Relaxed structures: Cs3Cl2Br

A uniaxial stress strained Cs3Cl2Br along [100]. Positive strain is tensile. Indices refer to the conventional cell of the ordered crystal (Immm). On the cubic axes of the simpler crystal in which Cl and Br aren't told apart, [100] is of the type <110>. The atoms and the rest of the lattice relaxed, so that the only stress is the imposed one.

Cs3Cl2Br (Immm), relaxed in PBEsol (VASP):
{"group": "Immm", "cell": {"a": 4.942, "b": 7.015, "c": 14.857}, "sites": [["Br", "2d", 0, 0.5, 0], ["Cl", "4j", 0, 0.5, 0.3347], ["Cs", "2a", 0, 0, 0], ["Cs", "4i", 0, 0, 0.3261]]}

Cs3Cl2Br (Immm), relaxed in vdW-DF-cx (SIESTA):
{"group": "Immm", "cell": {"a": 4.97, "b": 7.053, "c": 14.944}, "sites": [["Br", "2d", 0, 0.5, 0], ["Cl", "4j", 0, 0.5, 0.3349], ["Cs", "2a", 0, 0, 0], ["Cs", "4i", 0, 0, 0.3259]]}

Cs3Cl2Br (Immm), -1.2% uniaxial strain along [100], relaxed in PBEsol (VASP):
{"group": "Immm", "cell": {"a": 4.883, "b": 7.019, "c": 14.977}, "sites": [["Br", "2d", 0, 0.5, 0], ["Cl", "4j", 0, 0.5, 0.3347], ["Cs", "2a", 0, 0, 0], ["Cs", "4i", 0, 0, 0.3261]]}

Cs3Cl2Br (Immm), -1.2% uniaxial strain along [100], relaxed in PBE (GPAW):
{"group": "Immm", "cell": {"a": 5.005, "b": 7.197, "c": 15.337}, "sites": [["Br", "2d", 0, 0.5, 0], ["Cl", "4j", 0, 0.5, 0.3342], ["Cs", "2a", 0, 0, 0], ["Cs", "4i", 0, 0, 0.3264]]}

Cs3Cl2Br (Immm), -1.2% uniaxial strain along [100], relaxed in vdW-DF-cx (SIESTA):
{"group": "Immm", "cell": {"a": 4.909, "b": 7.055, "c": 15.075}, "sites": [["Br", "2d", 0, 0.5, 0], ["Cl", "4j", 0, 0.5, 0.3349], ["Cs", "2a", 0, 0, 0], ["Cs", "4i", 0, 0, 0.326]]}

Cs3Cl2Br (Immm), -2.4% uniaxial strain along [100], relaxed in PBEsol (VASP):
{"group": "Immm", "cell": {"a": 4.823, "b": 7.021, "c": 15.098}, "sites": [["Br", "2d", 0, 0.5, 0], ["Cl", "4j", 0, 0.5, 0.3347], ["Cs", "2a", 0, 0, 0], ["Cs", "4i", 0, 0, 0.3262]]}

Cs3Cl2Br (Immm), -2.4% uniaxial strain along [100], relaxed in PBE (GPAW):
{"group": "Immm", "cell": {"a": 4.945, "b": 7.202, "c": 15.447}, "sites": [["Br", "2d", 0, 0.5, 0], ["Cl", "4j", 0, 0.5, 0.3343], ["Cs", "2a", 0, 0, 0], ["Cs", "4i", 0, 0, 0.3264]]}

Cs3Cl2Br (Immm), -2.4% uniaxial strain along [100], relaxed in vdW-DF-cx (SIESTA):
{"group": "Immm", "cell": {"a": 4.85, "b": 7.055, "c": 15.205}, "sites": [["Br", "2d", 0, 0.5, 0], ["Cl", "4j", 0, 0.5, 0.3349], ["Cs", "2a", 0, 0, 0], ["Cs", "4i", 0, 0, 0.3261]]}

Cs3Cl2Br (Immm), -3.6% uniaxial strain along [100], relaxed in PBEsol (VASP):
{"group": "Immm", "cell": {"a": 4.764, "b": 7.023, "c": 15.22}, "sites": [["Br", "2d", 0, 0.5, 0], ["Cl", "4j", 0, 0.5, 0.3347], ["Cs", "2a", 0, 0, 0], ["Cs", "4i", 0, 0, 0.3263]]}

Cs3Cl2Br (Immm), -3.6% uniaxial strain along [100], relaxed in PBE (GPAW):
{"group": "Immm", "cell": {"a": 4.884, "b": 7.205, "c": 15.56}, "sites": [["Br", "2d", 0, 0.5, 0], ["Cl", "4j", 0, 0.5, 0.3343], ["Cs", "2a", 0, 0, 0], ["Cs", "4i", 0, 0, 0.3265]]}

Cs3Cl2Br (Immm), -3.6% uniaxial strain along [100], relaxed in vdW-DF-cx (SIESTA):
{"group": "Immm", "cell": {"a": 4.79, "b": 7.055, "c": 15.334}, "sites": [["Br", "2d", 0, 0.5, 0], ["Cl", "4j", 0, 0.5, 0.3349], ["Cs", "2a", 0, 0, 0], ["Cs", "4i", 0, 0, 0.3262]]}

Cs3Cl2Br (Immm), -3.6% uniaxial strain along [100], other dimensions held, relaxed in PBEsol (VASP):
{"group": "Immm", "cell": {"a": 4.764, "b": 7.015, "c": 14.857}, "sites": [["Br", "2d", 0, 0.5, 0], ["Cl", "4j", 0, 0.5, 0.3351], ["Cs", "2a", 0, 0, 0], ["Cs", "4i", 0, 0, 0.326]]}

Cs3Cl2Br (Immm), -3.6% uniaxial strain along [100], other dimensions held, relaxed in PBE (GPAW):
{"group": "Immm", "cell": {"a": 4.884, "b": 7.192, "c": 15.227}, "sites": [["Br", "2d", 0, 0.5, 0], ["Cl", "4j", 0, 0.5, 0.3347], ["Cs", "2a", 0, 0, 0], ["Cs", "4i", 0, 0, 0.3263]]}

Cs3Cl2Br (Immm), -3.6% uniaxial strain along [100], other dimensions held, relaxed in vdW-DF-cx (SIESTA):
{"group": "Immm", "cell": {"a": 4.79, "b": 7.055, "c": 14.944}, "sites": [["Br", "2d", 0, 0.5, 0], ["Cl", "4j", 0, 0.5, 0.3353], ["Cs", "2a", 0, 0, 0], ["Cs", "4i", 0, 0, 0.326]]}
